Computed properties of Pb2NaCuS2F2 (P-4m2)

This crystal was derived from Sr2AgCuS2F2 (P-4m2) by replacing Sr by Pb, then replacing Ag by Na.

Method
We optimised the atoms and lattice with plane-wave r2SCAN in VASP, keeping the symmetry. We then ran the hybrid HSE06 (VASP) on the result. For comparison we relaxed it with PBEsol (VASP) and the machine-learned potential SevenNet-0.

Computing times, on virtual CPUs of a shared AMD EPYC server
Method | k-points | One run
r2SCAN (VASP) | 6×6×3 | 4.9 min on 1 CPU
PBEsol (VASP) | 6×6×3 | 2.2 min on 1 CPU
TM (VASP) | 6×6×3 | 14 min on 1 CPU
HSE12 (VASP) | 3×3×2 | 1.7 min on 6 CPUs
HSE06 (VASP) | 4×4×2 | 6 min on 16 CPUs
SevenNet-0 | n/a | under 1 s on 1 CPU
One run is the wall time to compute the 8-atom cell from scratch, at fixed geometry with those k-points, plus any analysis of its bands, orbitals and charges, which differs between methods. Semilocal runs correct the energies, forces and stresses of HSE06 (VASP) for a coarse k-mesh, and a single run's time leaves them out.

A machine-learned potential finds that this structure, once disturbed, distorts and gains at least 49 meV per atom. Spin-orbit coupling is left out of the properties listed below, though the crystal holds Pb. The formation energy's elemental references include the S8 molecule. The HSE06 k-mesh is coarse, which can put its gap about 0.05 eV off.

Properties
Property | r2SCAN | HSE06 | PBEsol | SevenNet-0
Band gap (eV) | 1.45 | 2.16 | 1.21 | n/a
Formation energy (eV/atom) | −1.332 | n/a | −1.154 | −1.150
Volume per atom (Å³) | 18.33 | n/a | 17.84 | 18.58
Harmonic-mean electron mass (m_e) | 0.469 | 0.413 | 0.514 | n/a
Harmonic-mean hole mass (m_e) | n/a | 1.01 | 1.09 | n/a

In r2SCAN the gap is indirect; the valence edge is mainly Cu d and S p; the conduction edge is mainly Pb p and Cu d.

Stability
At 0 K, SevenNet-0 finds it unstable, with imaginary vibration at the zone centre (down to 128i cm⁻¹).

Structure
{"space_group": "P-4m2 (No. 115)", "abc_angstrom": [4.07, 4.07, 8.853], "angles": [90, 90, 90], "sites": [["F", "1c", 0.5, 0.5, 0.5], ["F", "1d", 0, 0, 0.5], ["S", "2g", 0.5, 0, 0.1721], ["Cu", "1b", 0.5, 0.5, 0], ["Pb", "2g", 0, 0.5, 0.3307], ["Na", "1a", 0, 0, 0]]}

Pb has 4 F at 2.53 Å.